Relaxed structures: La5Ag2Sb

In La5Ag2Sb, one Ag atom in 8 was replaced by Li, Mg or Cu. All runs used one cell of 32 atoms, in which the atoms and the lattice relaxed.

La5Ag2Sb (I4/mcm), relaxed in HSE12:
{"group": "I4/mcm", "cell": {"a": 8.62, "c": 13.638}, "sites": [["Ag", "8h", 0.1319, 0.3681, 0], ["La", "4c", 0, 0, 0], ["La", "16l", 0.1555, 0.3445, 0.3517], ["Sb", "4a", 0, 0, 0.25]]}

La5Ag2Sb (I4/mcm), relaxed in HSE06:
{"group": "I4/mcm", "cell": {"a": 8.617, "c": 13.575}, "sites": [["Ag", "8h", 0.1312, 0.3688, 0], ["La", "4c", 0, 0, 0], ["La", "16l", 0.1564, 0.3436, 0.3519], ["Sb", "4a", 0, 0, 0.25]]}

Li substituting for Ag in La5Ag2Sb (I4/mcm), 1 in 8, relaxed in r2SCAN:
{"group": "Amm2", "cell": {"a": 13.467, "b": 12.121, "c": 12.224}, "sites": [["Ag", "2a", 0, 0, 0.1349], ["Ag", "2a", 0, 0, 0.8717], ["Ag", "2b", 0.5, 0, 0.3819], ["Ag", "4d", 0, 0.1299, 0.4936], ["Ag", "4e", 0.5, 0.1306, 0.9916], ["La", "4c", 0.1473, 0, 0.6487], ["La", "4c", 0.1507, 0, 0.3355], ["La", "4c", 0.3473, 0, 0.8387], ["La", "4c", 0.3542, 0, 0.1474], ["La", "4d", 0, 0.2368, 0.7541], ["La", "4e", 0.5, 0.2303, 0.2587], ["La", "8f", 0.1469, 0.1584, 0.0044], ["La", "8f", 0.3485, 0.1624, 0.505], ["Li", "2b", 0.5, 0, 0.6331], ["Sb", "8f", 0.2499, 0.2496, 0.2511]]}

Li substituting for Ag in La5Ag2Sb (I4/mcm), 1 in 8, relaxed in PBEsol:
{"group": "Amm2", "cell": {"a": 13.128, "b": 11.89, "c": 11.975}, "sites": [["Ag", "2a", 0, 0, 0.127], ["Ag", "2a", 0, 0, 0.872], ["Ag", "2b", 0.5, 0, 0.3856], ["Ag", "4d", 0, 0.126, 0.4958], ["Ag", "4e", 0.5, 0.1275, 0.9971], ["La", "4c", 0.1514, 0, 0.6574], ["La", "4c", 0.152, 0, 0.335], ["La", "4c", 0.3477, 0, 0.8398], ["La", "4c", 0.3503, 0, 0.1566], ["La", "4d", 0, 0.2443, 0.7475], ["La", "4e", 0.5, 0.2338, 0.2589], ["La", "8f", 0.1504, 0.1619, 0.9991], ["La", "8f", 0.3444, 0.1656, 0.5032], ["Li", "2b", 0.5, 0, 0.6291], ["Sb", "8f", 0.2501, 0.2497, 0.2502]]}

Li substituting for Ag in La5Ag2Sb (I4/mcm), 1 in 8, relaxed in HSE12:
{"group": "Amm2", "cell": {"a": 13.61, "b": 12.16, "c": 12.24}, "sites": [["Ag", "2a", 0, 0, 0.1355], ["Ag", "2a", 0, 0, 0.8723], ["Ag", "2b", 0.5, 0, 0.3792], ["Ag", "4d", 0, 0.1308, 0.4925], ["Ag", "4e", 0.5, 0.1303, 0.9904], ["La", "4c", 0.1456, 0, 0.6458], ["La", "4c", 0.1514, 0, 0.3352], ["La", "4c", 0.3464, 0, 0.8374], ["La", "4c", 0.3548, 0, 0.1448], ["La", "4d", 0, 0.2351, 0.7567], ["La", "4e", 0.5, 0.2307, 0.2601], ["La", "8f", 0.1469, 0.157, 0.0062], ["La", "8f", 0.3499, 0.1603, 0.5063], ["Li", "2b", 0.5, 0, 0.6347], ["Sb", "8f", 0.2499, 0.2496, 0.2505]]}

Li substituting for Ag in La5Ag2Sb (I4/mcm), 1 in 8, relaxed in HSE06:
{"group": "Amm2", "cell": {"a": 13.563, "b": 12.147, "c": 12.24}, "sites": [["Ag", "2a", 0, 0, 0.1346], ["Ag", "2a", 0, 0, 0.8726], ["Ag", "2b", 0.5, 0, 0.3801], ["Ag", "4d", 0, 0.13, 0.4932], ["Ag", "4e", 0.5, 0.1298, 0.991], ["La", "4c", 0.1462, 0, 0.6475], ["La", "4c", 0.1511, 0, 0.3355], ["La", "4c", 0.3469, 0, 0.8375], ["La", "4c", 0.3542, 0, 0.146], ["La", "4d", 0, 0.2363, 0.7556], ["La", "4e", 0.5, 0.2307, 0.2594], ["La", "8f", 0.147, 0.1579, 0.0053], ["La", "8f", 0.3494, 0.1611, 0.5058], ["Li", "2b", 0.5, 0, 0.6337], ["Sb", "8f", 0.2499, 0.2496, 0.2507]]}

Mg substituting for Ag in La5Ag2Sb (I4/mcm), 1 in 8, relaxed in r2SCAN:
{"group": "Amm2", "cell": {"a": 13.413, "b": 12.172, "c": 12.273}, "sites": [["Ag", "2a", 0, 0, 0.1337], ["Ag", "2a", 0, 0, 0.8645], ["Ag", "2b", 0.5, 0, 0.3776], ["Ag", "4d", 0, 0.1285, 0.4993], ["Ag", "4e", 0.5, 0.1295, 0.9996], ["La", "4c", 0.1482, 0, 0.3412], ["La", "4c", 0.1518, 0, 0.6546], ["La", "4c", 0.3491, 0, 0.847], ["La", "4c", 0.3513, 0, 0.1557], ["La", "4d", 0, 0.2463, 0.7493], ["La", "4e", 0.5, 0.2415, 0.2524], ["La", "8f", 0.1457, 0.1578, 0.9999], ["La", "8f", 0.3472, 0.1649, 0.4988], ["Mg", "2b", 0.5, 0, 0.6346], ["Sb", "8f", 0.2496, 0.25, 0.7491]]}

Mg substituting for Ag in La5Ag2Sb (I4/mcm), 1 in 8, relaxed in PBEsol:
{"group": "Amm2", "cell": {"a": 13.096, "b": 11.917, "c": 12.019}, "sites": [["Ag", "2a", 0, 0, 0.1268], ["Ag", "2a", 0, 0, 0.8702], ["Ag", "2b", 0.5, 0, 0.3833], ["Ag", "4d", 0, 0.1253, 0.4987], ["Ag", "4e", 0.5, 0.1271, 0.9995], ["La", "4c", 0.1504, 0, 0.3366], ["La", "4c", 0.154, 0, 0.6589], ["La", "4c", 0.3459, 0, 0.8442], ["La", "4c", 0.3494, 0, 0.1596], ["La", "4d", 0, 0.2464, 0.748], ["La", "4e", 0.5, 0.2391, 0.2551], ["La", "8f", 0.1495, 0.162, 0.999], ["La", "8f", 0.3415, 0.1682, 0.499], ["Mg", "2b", 0.5, 0, 0.6309], ["Sb", "8f", 0.2498, 0.25, 0.2487]]}

Mg substituting for Ag in La5Ag2Sb (I4/mcm), 1 in 8, relaxed in HSE12:
{"group": "Amm2", "cell": {"a": 13.57, "b": 12.162, "c": 12.328}, "sites": [["Ag", "2a", 0, 0, 0.1377], ["Ag", "2a", 0, 0, 0.8716], ["Ag", "2b", 0.5, 0, 0.3773], ["Ag", "4d", 0, 0.1294, 0.4946], ["Ag", "4e", 0.5, 0.1297, 0.991], ["La", "4c", 0.1481, 0, 0.646], ["La", "4c", 0.1506, 0, 0.3356], ["La", "4c", 0.345, 0, 0.8421], ["La", "4c", 0.3543, 0, 0.1455], ["La", "4d", 0, 0.2343, 0.7609], ["La", "4e", 0.5, 0.2317, 0.2532], ["La", "8f", 0.1457, 0.1576, 0.0087], ["La", "8f", 0.349, 0.1626, 0.5011], ["Mg", "2b", 0.5, 0, 0.638], ["Sb", "8f", 0.2494, 0.2493, 0.7496]]}

Mg substituting for Ag in La5Ag2Sb (I4/mcm), 1 in 8, relaxed in HSE06:
{"group": "Amm2", "cell": {"a": 13.524, "b": 12.151, "c": 12.323}, "sites": [["Ag", "2a", 0, 0, 0.1367], ["Ag", "2a", 0, 0, 0.8711], ["Ag", "2b", 0.5, 0, 0.3776], ["Ag", "4d", 0, 0.1288, 0.4951], ["Ag", "4e", 0.5, 0.1289, 0.9923], ["La", "4c", 0.1485, 0, 0.6475], ["La", "4c", 0.1504, 0, 0.3362], ["La", "4c", 0.3452, 0, 0.8425], ["La", "4c", 0.3537, 0, 0.1474], ["La", "4d", 0, 0.2363, 0.7588], ["La", "4e", 0.5, 0.2335, 0.253], ["La", "8f", 0.1457, 0.1583, 0.0073], ["La", "8f", 0.3489, 0.1636, 0.5007], ["Mg", "2b", 0.5, 0, 0.6376], ["Sb", "8f", 0.2495, 0.2494, 0.7498]]}

Cu substituting for Ag in La5Ag2Sb (I4/mcm), 1 in 8, relaxed in r2SCAN:
{"group": "Amm2", "cell": {"a": 13.507, "b": 12.028, "c": 12.196}, "sites": [["Ag", "2a", 0, 0, 0.1253], ["Ag", "2a", 0, 0, 0.8653], ["Ag", "2b", 0.5, 0, 0.3587], ["Ag", "4d", 0, 0.1322, 0.5089], ["Ag", "4e", 0.5, 0.1312, 0.0083], ["Cu", "2b", 0.5, 0, 0.6254], ["La", "4c", 0.1458, 0, 0.3546], ["La", "4c", 0.1525, 0, 0.6657], ["La", "4c", 0.3488, 0, 0.1643], ["La", "4c", 0.3564, 0, 0.851], ["La", "4d", 0, 0.2341, 0.2428], ["La", "4e", 0.5, 0.2254, 0.7407], ["La", "8f", 0.1498, 0.1585, 0.9934], ["La", "8f", 0.357, 0.1537, 0.4957], ["Sb", "8f", 0.2503, 0.2494, 0.2491]]}

Cu substituting for Ag in La5Ag2Sb (I4/mcm), 1 in 8, relaxed in PBEsol:
{"group": "Amm2", "cell": {"a": 13.14, "b": 11.937, "c": 11.841}, "sites": [["Ag", "2a", 0, 0, 0.1255], ["Ag", "2a", 0, 0, 0.8733], ["Ag", "2b", 0.5, 0, 0.3702], ["Ag", "4d", 0, 0.1281, 0.5018], ["Ag", "4e", 0.5, 0.1263, 0.0016], ["Cu", "2b", 0.5, 0, 0.6255], ["La", "4c", 0.1517, 0, 0.3413], ["La", "4c", 0.1523, 0, 0.6637], ["La", "4c", 0.3488, 0, 0.1628], ["La", "4c", 0.3521, 0, 0.8335], ["La", "4d", 0, 0.2454, 0.2471], ["La", "4e", 0.5, 0.2428, 0.7493], ["La", "8f", 0.1532, 0.1606, 0.9977], ["La", "8f", 0.3549, 0.1563, 0.5029], ["Sb", "8f", 0.2502, 0.2491, 0.2503]]}

Cu substituting for Ag in La5Ag2Sb (I4/mcm), 1 in 8, relaxed in HSE12:
{"group": "Amm2", "cell": {"a": 13.598, "b": 12.082, "c": 12.239}, "sites": [["Ag", "2a", 0, 0, 0.1258], ["Ag", "2a", 0, 0, 0.8659], ["Ag", "2b", 0.5, 0, 0.3599], ["Ag", "4d", 0, 0.1314, 0.5082], ["Ag", "4e", 0.5, 0.1312, 0.0081], ["Cu", "2b", 0.5, 0, 0.6265], ["La", "4c", 0.146, 0, 0.3547], ["La", "4c", 0.1529, 0, 0.6658], ["La", "4c", 0.3485, 0, 0.1643], ["La", "4c", 0.3564, 0, 0.853], ["La", "4d", 0, 0.2352, 0.2408], ["La", "4e", 0.5, 0.2275, 0.7402], ["La", "8f", 0.1497, 0.1578, 0.993], ["La", "8f", 0.3564, 0.1532, 0.4949], ["Sb", "8f", 0.2502, 0.2495, 0.25]]}

Cu substituting for Ag in La5Ag2Sb (I4/mcm), 1 in 8, relaxed in HSE06:
{"group": "Amm2", "cell": {"a": 13.574, "b": 12.066, "c": 12.225}, "sites": [["Ag", "2a", 0, 0, 0.1257], ["Ag", "2a", 0, 0, 0.8662], ["Ag", "2b", 0.5, 0, 0.3605], ["Ag", "4d", 0, 0.1313, 0.5084], ["Ag", "4e", 0.5, 0.1309, 0.0078], ["Cu", "2b", 0.5, 0, 0.6262], ["La", "4c", 0.146, 0, 0.3544], ["La", "4c", 0.1528, 0, 0.666], ["La", "4c", 0.3487, 0, 0.1643], ["La", "4c", 0.3564, 0, 0.8518], ["La", "4d", 0, 0.2351, 0.2416], ["La", "4e", 0.5, 0.2282, 0.7405], ["La", "8f", 0.1496, 0.1583, 0.9932], ["La", "8f", 0.3564, 0.1538, 0.4952], ["Sb", "8f", 0.2503, 0.2495, 0.2496]]}
